Relaxed structures: SnSO5

In SnSO5, a fraction x of the S atoms was replaced by Se. Every composition used one cell of 14 atoms with 2 of these sites, and the atoms and the lattice relaxed.

SnSO5 (C2/c), relaxed in PBEsol (VASP):
{"group": "C2/c", "cell": {"a": 6.981, "b": 8.338, "c": 7.081, "beta": 115.85}, "sites": [["O", "4e", 0, 0.0931, 0.25], ["O", "8f", 0.0925, 0.2331, 0.6375], ["O", "8f", 0.1692, 0.4373, 0.9027], ["S", "4e", 0, 0.3342, 0.75], ["Sn", "4a", 0, 0, 0]]}

SnSO5 (C2/c), relaxed in HSE06 (VASP):
{"group": "C2/c", "cell": {"a": 7.04, "b": 8.271, "c": 7.11, "beta": 116.01}, "sites": [["O", "4e", 0, 0.0862, 0.25], ["O", "8f", 0.079, 0.2368, 0.6303], ["O", "8f", 0.1706, 0.4407, 0.8931], ["S", "4e", 0, 0.3381, 0.75], ["Sn", "4a", 0, 0, 0]]}

SnSO5 (C2/c), relaxed in WC (SIESTA):
{"group": "C2/c", "cell": {"a": 6.953, "b": 8.401, "c": 7.083, "beta": 115.87}, "sites": [["O", "4e", 0, 0.1011, 0.25], ["O", "8f", 0.1067, 0.2301, 0.6465], ["O", "8f", 0.1663, 0.435, 0.913], ["S", "4e", 0, 0.3312, 0.75], ["Sn", "4a", 0, 0, 0]]}

Sn2SeSO10 (C2), relaxed in PBEsol (VASP):
{"group": "C2", "cell": {"a": 6.987, "b": 8.604, "c": 7.124, "beta": 115.23}, "sites": [["O", "2a", 0, 0.0886, 0], ["O", "2b", 0, 0.9111, 0.5], ["O", "4c", 0.0928, 0.7696, 0.8874], ["O", "4c", 0.1137, 0.2197, 0.383], ["O", "4c", 0.1682, 0.5718, 0.1514], ["O", "4c", 0.1804, 0.441, 0.6781], ["S", "2a", 0, 0.6717, 0], ["Se", "2b", 0, 0.3291, 0.5], ["Sn", "4c", 0.0038, 0.9977, 0.7531]]}

Sn2SeSO10 (C2), relaxed in WC (SIESTA):
{"group": "C2", "cell": {"a": 6.975, "b": 8.655, "c": 7.141, "beta": 115.44}, "sites": [["O", "2a", 0, 0.0962, 0], ["O", "2b", 0, 0.903, 0.5], ["O", "4c", 0.1044, 0.7715, 0.8942], ["O", "4c", 0.1302, 0.2163, 0.3936], ["O", "4c", 0.1665, 0.5731, 0.1603], ["O", "4c", 0.1787, 0.4409, 0.6912], ["S", "2a", 0, 0.674, 0], ["Se", "2b", 0, 0.3276, 0.5], ["Sn", "4c", 0.0035, 0.9978, 0.7526]]}

SnSeO5 (C2/c), relaxed in PBEsol (VASP):
{"group": "C2/c", "cell": {"a": 7.003, "b": 8.847, "c": 7.175, "beta": 114.65}, "sites": [["O", "4e", 0, 0.0843, 0.25], ["O", "8f", 0.1126, 0.2185, 0.6312], ["O", "8f", 0.18, 0.433, 0.9259], ["Se", "4e", 0, 0.3243, 0.75], ["Sn", "4a", 0, 0, 0]]}

SnSeO5 (C2/c), relaxed in WC (SIESTA):
{"group": "C2/c", "cell": {"a": 6.995, "b": 8.907, "c": 7.211, "beta": 115.05}, "sites": [["O", "4e", 0, 0.0914, 0.25], ["O", "8f", 0.1274, 0.2157, 0.6393], ["O", "8f", 0.1797, 0.4318, 0.9387], ["Se", "4e", 0, 0.3218, 0.75], ["Sn", "4a", 0, 0, 0]]}
